Relaxed structures: Re3SnS4Te4

In Re3SnS4Te4, one Te atom in 16 (next to 2 Re and 1 Sn) was replaced by As, Se or Bi. All runs used one cell of 48 atoms, in which the atoms and the lattice relaxed.

Re3SnS4Te4 (R3m), relaxed in r2SCAN+D3(BJ)-ATM:
{"group": "R3m", "cell": {"a": 7.051, "c": 20.482}, "sites": [["Re", "9b", 0.0726, 0.5363, 0.6257], ["S", "3a", 0, 0, 0.8753], ["S", "9b", 0.1767, 0.3535, 0.7005], ["Sn", "3a", 0, 0, 0.1216], ["Te", "3a", 0, 0, 0.3599], ["Te", "9b", 0.1736, 0.3473, 0.2215]]}

As substituting for Te (next to 2 Re and 1 Sn) in Re3SnS4Te4 (R3m), 1 in 16, relaxed in r2SCAN:
48
Lattice="0 8.1007 6.8435 -7.0695 -4.1098 6.9112 7.0695 -4.1098 6.9112" pbc="T T T"
Sn 0 0.011 2.497
Te -1.836 -1.077 4.547
Te 1.836 -1.077 4.547
Te 0 2.114 4.581
Re 0 -2.506 6.031
Re -2.163 1.209 6.019
Re 2.163 1.209 6.019
Te 0 -0.015 7.393
S -3.521 0.084 7.545
S 3.521 0.084 7.545
S -1.881 2.962 7.55
S 1.881 2.962 7.55
S 0 6.194 7.525
S -5.416 -3.157 7.568
S 5.416 -3.157 7.568
S -1.664 -3.093 7.564
S 1.664 -3.093 7.564
Sn -3.49 1.973 9.395
Sn 3.49 1.973 9.395
Sn 0 -3.875 9.463
S -3.486 -2.119 11.233
S 3.486 -2.119 11.233
S 0 3.976 11.187
Te -1.813 -5.193 11.471
Te 1.813 -5.193 11.471
Te -5.317 0.875 11.452
Te -1.642 0.864 11.496
Te 1.642 0.864 11.496
Te 5.317 0.875 11.452
Te -3.535 4.077 11.454
Te 3.535 4.077 11.454
As 0 -2.272 11.728
Re 0 -6.643 12.948
Re -5.687 3.177 12.899
Re -1.38 3.212 12.915
Re 1.38 3.212 12.915
Re 5.687 3.177 12.899
Re -2.118 -2.91 12.957
Re 2.118 -2.91 12.957
Re -3.498 -0.537 12.954
Re 3.498 -0.537 12.954
Te -3.524 1.967 14.301
Te 3.524 1.967 14.301
Te 0 -4.167 14.353
S -1.882 -1.171 14.522
S 1.882 -1.171 14.522
S 0 2.196 14.5
S 0 -0.15 18.09

As substituting for Te (next to 2 Re and 1 Sn) in Re3SnS4Te4 (R3m), 1 in 16, relaxed in PBEsol:
48
Lattice="0 7.9994 6.8324 -6.998 -4.0619 6.9042 6.998 -4.0619 6.9042" pbc="T T T"
Sn 0 0.016 2.484
Te -1.825 -1.079 4.54
Te 1.825 -1.079 4.54
Te 0 2.092 4.587
Re 0 -2.475 6.022
Re -2.132 1.181 6.014
Re 2.132 1.181 6.014
Te 0 -0.024 7.379
S -1.665 -3.045 7.548
S 1.665 -3.045 7.548
S -3.486 0.056 7.533
S 3.486 0.056 7.533
S -1.839 2.927 7.54
S 1.839 2.927 7.54
S 0 6.1 7.51
S -5.347 -3.105 7.555
S 5.347 -3.105 7.555
Sn -3.448 1.941 9.379
Sn 3.448 1.941 9.379
Sn 0 -3.791 9.455
S -3.458 -2.099 11.219
S 3.458 -2.099 11.219
S 0 3.907 11.17
Te -5.278 0.854 11.441
Te 5.278 0.854 11.441
Te -3.497 4.032 11.449
Te 3.497 4.032 11.449
Te -1.798 -5.134 11.455
Te 1.798 -5.134 11.455
Te -1.623 0.832 11.492
Te 1.623 0.832 11.492
As 0 -2.195 11.718
Re 0 -6.556 12.931
Re -2.098 -2.884 12.944
Re 2.098 -2.884 12.944
Re -3.474 -0.527 12.942
Re 3.474 -0.527 12.942
Re -5.623 3.131 12.882
Re 5.623 3.131 12.882
Re -1.373 3.157 12.903
Re 1.373 3.157 12.903
Te 0 -4.118 14.326
Te -3.494 1.94 14.281
Te 3.494 1.94 14.281
S -1.857 -1.153 14.505
S 1.857 -1.153 14.505
S 0 2.163 14.494
S 0 -0.157 18.062

Se substituting for Te (next to 2 Re and 1 Sn) in Re3SnS4Te4 (R3m), 1 in 16, relaxed in r2SCAN:
48
Lattice="0 8.1484 6.8369 -7.0436 -4.123 6.8926 7.0436 -4.123 6.8926" pbc="T T T"
Sn 0 0.002 2.505
Te -1.833 -1.086 4.558
Te 1.833 -1.086 4.558
Te 0 2.12 4.555
Re -2.168 1.226 5.992
Re 2.168 1.226 5.992
Re 0 -2.506 6.056
Te 0 0.007 7.385
S -3.534 0.112 7.52
S 3.534 0.112 7.52
S -1.898 2.98 7.517
S 1.898 2.98 7.517
S 0 6.234 7.517
S -5.385 -3.182 7.569
S 5.385 -3.182 7.569
S -1.657 -3.112 7.586
S 1.657 -3.112 7.586
Sn -3.514 2.002 9.368
Sn 3.514 2.002 9.368
Sn 0 -3.995 9.482
S -3.461 -2.112 11.186
S 3.461 -2.112 11.186
S 0 4.037 11.195
Te -5.308 0.897 11.431
Te 5.308 0.897 11.431
Te -3.511 4.105 11.435
Te 3.511 4.105 11.435
Te -1.816 -5.227 11.458
Te 1.816 -5.227 11.458
Te -1.63 0.931 11.463
Te 1.63 0.931 11.463
Se 0 -2.127 11.593
Re 0 -6.686 12.94
Re -2.093 -2.92 12.909
Re 2.093 -2.92 12.909
Re -3.463 -0.524 12.905
Re 3.463 -0.524 12.905
Re -5.658 3.205 12.877
Re 5.658 3.205 12.877
Re -1.376 3.253 12.914
Re 1.376 3.253 12.914
Te 0 -4.199 14.32
Te -3.508 1.974 14.276
Te 3.508 1.974 14.276
S -1.836 -1.168 14.459
S 1.836 -1.168 14.459
S 0 2.19 14.477
S 0 -0.128 18.056

Se substituting for Te (next to 2 Re and 1 Sn) in Re3SnS4Te4 (R3m), 1 in 16, relaxed in PBEsol:
48
Lattice="0 8.0526 6.8314 -6.9667 -4.0771 6.8902 6.9667 -4.0771 6.8902" pbc="T T T"
Sn 0 0.001 2.496
Te -1.821 -1.08 4.559
Te 1.821 -1.08 4.559
Te 0 2.105 4.56
Re -2.138 1.206 5.991
Re 2.138 1.206 5.991
Re 0 -2.468 6.051
Te 0 0.008 7.373
S -3.494 0.086 7.51
S 3.494 0.086 7.51
S -1.857 2.952 7.51
S 1.857 2.952 7.51
S 0 6.139 7.51
S -5.311 -3.137 7.559
S -1.655 -3.065 7.575
S 1.655 -3.065 7.575
S 5.311 -3.137 7.559
Sn -3.468 1.971 9.358
Sn 3.468 1.971 9.358
Sn 0 -3.944 9.468
S -3.423 -2.089 11.181
S 3.423 -2.089 11.181
S 0 3.984 11.185
Te -5.259 0.879 11.431
Te 5.259 0.879 11.431
Te -3.474 4.064 11.434
Te 3.474 4.064 11.434
Te -1.804 -5.176 11.456
Te 1.804 -5.176 11.456
Te -1.608 0.908 11.466
Te 1.608 0.908 11.466
Se 0 -2.093 11.607
Re 0 -6.6 12.933
Re -2.063 -2.892 12.905
Re 2.063 -2.892 12.905
Re -3.429 -0.511 12.903
Re 3.429 -0.511 12.903
Re -5.592 3.16 12.872
Re -1.368 3.208 12.908
Re 1.368 3.208 12.908
Re 5.592 3.16 12.872
Te 0 -4.154 14.31
Te -3.473 1.95 14.265
Te 3.473 1.95 14.265
S -1.807 -1.15 14.454
S 1.807 -1.15 14.454
S 0 2.148 14.47
S 0 -0.132 18.045

Bi substituting for Te (next to 2 Re and 1 Sn) in Re3SnS4Te4 (R3m), 1 in 16, relaxed in r2SCAN:
48
Lattice="0 8.1186 6.9396 -7.1357 -4.0635 6.9441 7.1357 -4.0635 6.9441" pbc="T T T"
Sn 0 0.012 2.509
Te -1.84 -1.065 4.607
Te 1.84 -1.065 4.607
Te 0 2.095 4.662
Re 0 -2.502 6.042
Re -2.142 1.206 6.122
Re 2.142 1.206 6.122
Te 0 -0.051 7.477
S -5.489 -3.081 7.6
S -1.675 -3.111 7.565
S 1.675 -3.111 7.565
S 5.489 -3.081 7.6
S 0 6.229 7.603
S -3.531 0.087 7.662
S 3.531 0.087 7.662
S -1.882 2.954 7.661
S 1.882 2.954 7.661
Sn 0 -3.952 9.391
Sn -3.547 2.004 9.496
Sn 3.547 2.004 9.496
S 0 4 11.285
S -3.608 -2.05 11.36
S 3.608 -2.05 11.36
Te -1.825 -5.04 11.555
Te 1.825 -5.04 11.555
Bi 0 -1.909 11.598
Te -1.748 0.902 11.585
Te 1.748 0.902 11.585
Te -5.422 0.967 11.572
Te 5.422 0.967 11.572
Te -3.565 4.133 11.564
Te 3.565 4.133 11.564
Re 0 -6.498 13.007
Re -1.391 3.232 13.007
Re 1.391 3.232 13.007
Re -5.751 3.282 13.025
Re 5.751 3.282 13.025
Re -2.255 -2.832 13.088
Re 2.255 -2.832 13.088
Re -3.621 -0.452 13.061
Re 3.621 -0.452 13.061
Te 0 -4.017 14.402
Te -3.581 2.046 14.407
Te 3.581 2.046 14.407
S -1.952 -1.084 14.596
S 1.952 -1.084 14.596
S 0 2.183 14.573
S 0 0.01 18.251

Bi substituting for Te (next to 2 Re and 1 Sn) in Re3SnS4Te4 (R3m), 1 in 16, relaxed in PBEsol:
48
Lattice="0 8.0345 6.9416 -7.0525 -4.0133 6.9366 7.0525 -4.0133 6.9366" pbc="T T T"
Sn 0 0.023 2.506
Te -1.831 -1.055 4.61
Te 1.831 -1.055 4.61
Te 0 2.084 4.67
Re 0 -2.465 6.038
Re -2.111 1.19 6.121
Re 2.111 1.19 6.121
Te 0 -0.053 7.467
S -1.672 -3.066 7.555
S 1.672 -3.066 7.555
S -5.409 -3.03 7.593
S 5.409 -3.03 7.593
S 0 6.156 7.607
S -3.496 0.079 7.656
S 3.496 0.079 7.656
S -1.849 2.931 7.659
S 1.849 2.931 7.659
Sn 0 -3.902 9.382
Sn -3.521 1.997 9.484
Sn 3.521 1.997 9.484
S -3.566 -2.02 11.349
S 3.566 -2.02 11.349
S 0 3.966 11.279
Te -1.813 -4.985 11.547
Te 1.813 -4.985 11.547
Bi 0 -1.863 11.573
Te -1.728 0.905 11.581
Te 1.728 0.905 11.581
Te -5.375 0.961 11.575
Te 5.375 0.961 11.575
Te -3.526 4.109 11.57
Te 3.526 4.109 11.57
Re 0 -6.413 12.997
Re -1.382 3.2 13.003
Re 1.382 3.2 13.003
Re -5.675 3.251 13.022
Re 5.675 3.251 13.022
Re -2.215 -2.795 13.076
Re 2.215 -2.795 13.076
Re -3.579 -0.432 13.054
Re 3.579 -0.432 13.054
Te 0 -3.966 14.382
Te -3.538 2.032 14.392
Te 3.538 2.032 14.392
S -1.905 -1.049 14.575
S 1.905 -1.049 14.575
S 0 2.153 14.564
S 0 0.021 18.24

Bi substituting for Te (next to 2 Re and 1 Sn) in Re3SnS4Te4 (R3m), 1 in 16, relaxed in r2SCAN+D3(BJ)-ATM:
48
Lattice="0 8.0841 6.8661 -7.1016 -4.0437 6.8675 7.1016 -4.0437 6.8675" pbc="T T T"
Sn 0 0.016 2.486
Te -1.841 -1.065 4.544
Te 1.841 -1.065 4.544
Te 0 2.094 4.601
Re 0 -2.489 5.971
Re -2.131 1.198 6.055
Re 2.131 1.198 6.055
Te 0 -0.054 7.412
S -5.453 -3.057 7.534
S -1.677 -3.092 7.496
S 1.677 -3.092 7.496
S 5.453 -3.057 7.534
S 0 6.196 7.538
S -3.517 0.075 7.597
S 3.517 0.075 7.597
S -1.863 2.944 7.598
S 1.863 2.944 7.598
Sn 0 -3.934 9.294
Sn -3.534 1.996 9.391
Sn 3.534 1.996 9.391
S 0 3.983 11.136
S -3.592 -2.037 11.211
S 3.592 -2.037 11.211
Te -1.824 -5.018 11.414
Te 1.824 -5.018 11.414
Te -1.735 0.897 11.449
Te 1.735 0.897 11.449
Te -5.408 0.962 11.434
Te 5.408 0.962 11.434
Te -3.548 4.125 11.426
Te 3.548 4.125 11.426
Bi 0 -1.881 11.459
Re 0 -6.463 12.862
Re -2.241 -2.816 12.942
Re 2.241 -2.816 12.942
Re -3.608 -0.443 12.917
Re 3.608 -0.443 12.917
Re -1.386 3.218 12.864
Re 1.386 3.218 12.864
Re -5.72 3.272 12.882
Re 5.72 3.272 12.882
Te 0 -3.995 14.263
Te -3.565 2.042 14.269
Te 3.565 2.042 14.269
S 0 2.167 14.437
S -1.933 -1.068 14.45
S 1.933 -1.068 14.45
S 0 0.016 18.027
